Relaxed structures: VSe2H

One point defect at a time was put into a sheet of VSe2H: H vacancy; V vacancy; Se vacancy. The perfect cell has 48 atoms. Its lattice was held, and the atoms relaxed.

A sheet of VSe2H, relaxed in r2SCAN:
48
Lattice="0 11.2692 0 -9.7594 -5.6346 0 0 0 16.4229" pbc="T T F"
Se -8.133 -4.695 6.535
Se -6.506 -1.878 6.535
Se -3.253 -1.878 6.535
Se -8.133 0.939 6.535
Se -4.88 0.939 6.535
Se -1.627 0.939 6.535
Se -6.506 3.756 6.535
Se -3.253 3.756 6.535
Se 0 3.756 6.535
Se -4.88 6.574 6.535
Se -1.627 6.574 6.535
Se 0 9.391 6.535
H -6.506 -3.756 8.211
V -8.133 -2.817 8.211
V -4.88 -2.817 8.211
H -8.133 -0.939 8.211
H -4.88 -0.939 8.211
H -1.627 -0.939 8.211
V -6.506 0 8.211
V -3.253 0 8.211
V 0 0 8.211
H -6.506 1.878 8.211
H -3.253 1.878 8.211
H 0 1.878 8.211
V -8.133 2.817 8.211
V -4.88 2.817 8.211
V -1.627 2.817 8.211
H -8.133 4.695 8.211
H -4.88 4.696 8.211
H -1.627 4.695 8.211
V -6.506 5.635 8.211
V -3.253 5.635 8.211
V 0 5.635 8.211
H -3.253 7.513 8.211
H 0 7.513 8.211
V -1.627 8.452 8.211
Se -8.133 -4.695 9.888
Se -6.506 -1.878 9.888
Se -3.253 -1.878 9.888
Se -8.133 0.939 9.888
Se -4.88 0.939 9.888
Se -1.627 0.939 9.888
Se -6.506 3.756 9.888
Se -3.253 3.756 9.888
Se 0 3.756 9.888
Se -4.88 6.574 9.888
Se -1.627 6.574 9.888
Se 0 9.391 9.888

A sheet of VSe2H, relaxed in PBEsol:
48
Lattice="0 11.1168 0 -9.6275 -5.5584 0 0 0 16.4229" pbc="T T F"
Se -8.023 -4.632 6.534
Se -6.418 -1.853 6.534
Se -3.209 -1.853 6.534
Se -8.023 0.926 6.534
Se -4.814 0.926 6.534
Se -1.605 0.926 6.534
Se -6.418 3.706 6.534
Se -3.209 3.706 6.534
Se 0 3.706 6.534
Se -4.814 6.485 6.534
Se -1.605 6.485 6.534
Se 0 9.264 6.534
H -6.418 -3.706 8.211
V -8.023 -2.779 8.211
V -4.814 -2.779 8.211
H -8.023 -0.926 8.211
H -4.814 -0.926 8.211
H -1.605 -0.926 8.211
V -6.418 0 8.211
V -3.209 0 8.211
V 0 0 8.211
H -6.418 1.853 8.211
H -3.209 1.853 8.211
H 0 1.853 8.211
V -8.023 2.779 8.211
V -4.814 2.779 8.211
V -1.605 2.779 8.211
H -8.023 4.632 8.211
H -4.814 4.632 8.211
H -1.605 4.632 8.211
V -6.418 5.558 8.211
V -3.209 5.558 8.211
V 0 5.558 8.211
H -3.209 7.411 8.211
H 0 7.411 8.211
V -1.605 8.338 8.211
Se -8.023 -4.632 9.889
Se -6.418 -1.853 9.889
Se -3.209 -1.853 9.889
Se -8.023 0.926 9.889
Se -4.814 0.926 9.889
Se -1.605 0.926 9.889
Se -6.418 3.706 9.889
Se -3.209 3.706 9.889
Se 0 3.706 9.889
Se -4.814 6.485 9.889
Se -1.605 6.485 9.889
Se 0 9.264 9.889

A neutral H vacancy in a sheet of VSe2H, 48-atom cell, spin-polarized, relaxed in r2SCAN:
47
Lattice="0 11.2692 0 -9.7594 -5.6346 0 0 0 16.4229" pbc="T T F"
Se -6.474 -1.86 6.522
Se -8.13 0.93 6.533
Se -4.873 0.946 6.533
Se -6.516 3.758 6.533
Se -3.285 3.775 6.522
Se -4.886 6.581 6.533
Se -1.63 6.565 6.533
Se -3.244 9.393 6.533
Se 0 9.354 6.522
Se -8.166 -4.677 6.583
Se -1.594 0.958 6.583
Se 0 3.718 6.583
V -8.055 -2.773 8.211
V -4.869 -2.809 8.211
H -8.115 -0.921 8.211
H -4.873 -0.935 8.211
V -6.494 0.006 8.211
V -3.25 0.002 8.211
H -6.506 1.878 8.211
H -3.278 1.885 8.211
V -8.134 2.804 8.211
V -4.891 2.825 8.211
V -1.704 2.862 8.211
H -8.126 4.671 8.211
H -4.886 4.699 8.211
H -1.644 4.713 8.211
V -6.509 5.636 8.211
V -3.266 5.64 8.211
V 0 5.631 8.211
H -6.482 7.519 8.211
H -3.253 7.513 8.211
H 0 7.505 8.211
V -1.625 8.438 8.211
H -1.633 10.306 8.211
V 0 11.18 8.211
Se -8.166 -4.677 9.839
Se -1.594 0.958 9.839
Se 0 3.718 9.839
Se -6.474 -1.86 9.9
Se -8.13 0.93 9.889
Se -4.873 0.946 9.889
Se -6.516 3.758 9.889
Se -3.285 3.775 9.9
Se -4.886 6.581 9.889
Se -1.63 6.565 9.889
Se -3.244 9.393 9.889
Se 0 9.354 9.9

A neutral H vacancy in a sheet of VSe2H, 48-atom cell, spin-polarized, relaxed in PBEsol:
47
Lattice="0 11.1168 0 -9.6275 -5.5584 0 0 0 16.4229" pbc="T T F"
Se -6.393 -1.838 6.523
Se -8.02 0.92 6.532
Se -4.81 0.932 6.532
Se -6.425 3.706 6.532
Se -3.234 3.72 6.523
Se -4.818 6.49 6.532
Se -1.607 6.479 6.532
Se 0 9.235 6.523
Se -3.202 9.265 6.532
Se -8.05 -4.616 6.579
Se -1.577 0.942 6.579
Se 0 3.674 6.579
V -4.805 -2.773 8.211
V -7.958 -2.742 8.211
H -8.01 -0.907 8.211
H -4.812 -0.925 8.211
V -6.409 0.005 8.211
V -3.208 0.001 8.211
H -6.418 1.853 8.211
H -3.232 1.854 8.211
V -8.024 2.769 8.211
V -4.822 2.785 8.211
V -1.669 2.817 8.211
H -8.013 4.611 8.211
H -4.815 4.633 8.211
H -1.617 4.651 8.211
V -6.42 5.559 8.211
V -3.218 5.563 8.211
V 0 5.557 8.211
H -6.395 7.413 8.211
H -3.209 7.411 8.211
H 0 7.409 8.211
V -1.604 8.327 8.211
H -1.615 10.17 8.211
V 0 11.042 8.211
Se -8.05 -4.616 9.843
Se -1.577 0.942 9.843
Se 0 3.674 9.843
Se -6.393 -1.838 9.899
Se -8.02 0.92 9.89
Se -4.81 0.932 9.89
Se -6.425 3.706 9.89
Se -3.234 3.72 9.899
Se -4.818 6.49 9.89
Se -1.607 6.479 9.89
Se 0 9.235 9.899
Se -3.202 9.265 9.89

A neutral V vacancy in a sheet of VSe2H, 48-atom cell, spin-polarized, relaxed in r2SCAN:
47
Lattice="0 11.2692 0 -9.7594 -5.6346 0 0 0 16.4229" pbc="T T F"
Se -8.188 -4.727 6.529
Se -6.549 -1.904 6.525
Se -3.302 -1.906 6.525
Se -4.836 0.915 6.525
Se -1.571 0.907 6.529
Se -8.134 0.989 6.525
Se -6.457 3.728 6.525
Se -3.21 3.73 6.525
Se 0 3.813 6.525
Se -4.924 6.549 6.525
Se -1.626 6.624 6.525
Se 0 9.455 6.529
H -6.565 -3.791 8.211
V -8.193 -2.809 8.211
V -4.929 -2.846 8.211
H -4.912 -0.972 8.211
H -1.733 -1 8.211
H -8.145 -0.895 8.211
V -3.23 -0.056 8.211
V -6.506 0 8.211
H -3.194 1.844 8.211
H -6.461 1.867 8.211
H 0 2.001 8.211
V -4.83 2.789 8.211
V -1.567 2.825 8.211
V -8.096 2.865 8.211
H -8.027 4.634 8.211
H -4.847 4.662 8.211
H -1.614 4.74 8.211
V -6.529 5.579 8.211
V -3.253 5.635 8.211
V 0 5.691 8.211
H -3.298 7.501 8.211
H 0 7.581 8.211
V -1.663 8.5 8.211
Se -8.188 -4.727 9.893
Se -6.549 -1.904 9.897
Se -3.302 -1.906 9.897
Se -4.836 0.915 9.897
Se -1.571 0.907 9.893
Se -8.134 0.989 9.897
Se -6.457 3.728 9.897
Se -3.21 3.73 9.897
Se 0 3.813 9.897
Se -4.924 6.549 9.897
Se -1.626 6.624 9.897
Se 0 9.455 9.893

A neutral V vacancy in a sheet of VSe2H, 48-atom cell, spin-polarized, relaxed in PBEsol (doubtful):
47
Lattice="0 11.1168 0 -9.6275 -5.5584 0 0 0 16.4229" pbc="T T F"
Se -6.446 -1.88 6.519
Se -3.25 -1.876 6.519
Se -4.776 0.916 6.519
Se -8.033 0.964 6.519
Se -6.377 3.682 6.519
Se -3.182 3.678 6.519
Se 0 3.753 6.519
Se -4.851 6.475 6.519
Se -1.594 6.522 6.519
Se -8.079 -4.665 6.582
Se -1.548 0.894 6.582
Se 0 9.329 6.582
H -6.443 -3.72 8.211
V -8.065 -2.765 8.211
V -4.846 -2.798 8.211
H -1.7 -0.982 8.211
H -8.024 -0.896 8.211
H -4.84 -0.943 8.211
V -6.418 0 8.211
V -3.2 -0.043 8.211
H -6.391 1.839 8.211
H -3.185 1.839 8.211
H 0 1.963 8.211
V -7.99 2.808 8.211
V -4.781 2.76 8.211
V -1.563 2.793 8.211
H -7.927 4.577 8.211
H -4.788 4.616 8.211
H -1.603 4.663 8.211
V -6.427 5.515 8.211
V -3.209 5.558 8.211
V 0 5.596 8.211
H -3.236 7.397 8.211
H 0 7.439 8.211
V -1.638 8.367 8.211
Se -8.079 -4.665 9.84
Se -1.548 0.894 9.84
Se 0 9.329 9.84
Se -6.446 -1.88 9.903
Se -3.25 -1.876 9.903
Se -4.776 0.916 9.903
Se -8.033 0.964 9.903
Se -6.377 3.682 9.903
Se -3.182 3.678 9.903
Se 0 3.753 9.903
Se -4.851 6.475 9.903
Se -1.594 6.522 9.903

A neutral Se vacancy in a sheet of VSe2H, 48-atom cell, relaxed in r2SCAN:
47
Lattice="0 11.2692 0 -9.7594 -5.6346 0 0 0 16.4229" pbc="T T F"
Se -9.743 -1.927 6.583
Se -6.522 -1.927 6.583
Se -3.242 -1.872 6.554
Se -8.133 0.927 6.554
Se -4.88 0.939 6.554
Se -1.576 0.95 6.583
Se -9.725 3.795 6.583
Se -6.541 3.795 6.583
Se -3.264 3.763 6.554
Se -4.93 6.584 6.583
Se -1.627 6.574 6.554
H -9.313 -4.014 7.787
H -6.953 -4.014 7.787
H -8.133 5.211 7.787
V -4.855 -2.803 8.243
H -8.133 -0.933 8.246
H -4.886 -0.941 8.229
H -1.632 -0.942 8.246
V -9.757 -0.011 8.228
V -6.508 -0.011 8.228
V -3.243 0.004 8.228
H -6.505 1.885 8.229
H -3.248 1.874 8.229
V -8.133 2.788 8.243
V -4.888 2.824 8.228
V -1.652 2.832 8.243
H -4.874 4.692 8.246
H -1.621 4.693 8.229
V -3.263 5.638 8.228
H -3.258 7.509 8.229
H -0.001 7.519 8.229
V -1.618 8.459 8.228
V -8.133 -2.813 8.284
V -0.004 -0.002 8.284
V -6.502 5.632 8.284
Se -8.133 -4.695 9.929
Se -6.493 -1.906 9.914
Se -3.226 -1.862 9.909
Se -8.133 0.908 9.909
Se -4.88 0.939 9.903
Se -1.609 0.965 9.914
Se -0.014 3.729 9.914
Se -9.729 3.759 9.914
Se -6.537 3.759 9.914
Se -3.28 3.772 9.909
Se -4.897 6.599 9.914
Se -1.627 6.574 9.903

A neutral Se vacancy in a sheet of VSe2H, 48-atom cell, relaxed in PBEsol:
47
Lattice="0 11.1168 0 -9.6275 -5.5584 0 0 0 16.4229" pbc="T T F"
Se -4.814 0.926 6.542
Se -1.605 6.485 6.542
Se -9.595 -1.883 6.56
Se -6.45 -1.883 6.56
Se -3.226 -1.862 6.551
Se -8.023 0.945 6.551
Se -1.562 0.914 6.56
Se -9.617 3.749 6.56
Se -6.429 3.749 6.56
Se -3.193 3.696 6.551
Se -4.856 6.472 6.56
H -9.399 -3.838 7.907
H -6.647 -3.838 7.907
H -8.023 4.896 7.907
V -4.839 -2.794 8.231
H -8.023 -0.911 8.244
H -4.831 -0.937 8.216
H -1.618 -0.934 8.244
V -9.626 0 8.22
V -6.42 0 8.22
V -3.208 -0.001 8.22
H -3.191 1.843 8.216
H -6.419 1.873 8.216
V -8.023 2.808 8.231
V -4.813 2.781 8.22
V -1.579 2.765 8.231
H -4.8 4.624 8.244
H -1.587 4.621 8.216
V -3.21 5.557 8.22
H -3.227 7.402 8.216
H 0.001 7.432 8.216
V -1.605 8.339 8.22
V -8.023 -2.768 8.288
V -0.009 -0.005 8.288
V -6.409 5.553 8.288
Se -8.023 -4.632 9.928
Se -6.418 -1.863 9.919
Se -3.21 -1.853 9.894
Se -8.023 0.927 9.894
Se -4.814 0.926 9.895
Se -1.596 0.932 9.919
Se -9.619 3.71 9.919
Se -6.427 3.71 9.919
Se -3.209 3.705 9.894
Se 0 3.696 9.919
Se -4.822 6.49 9.919
Se -1.605 6.485 9.895
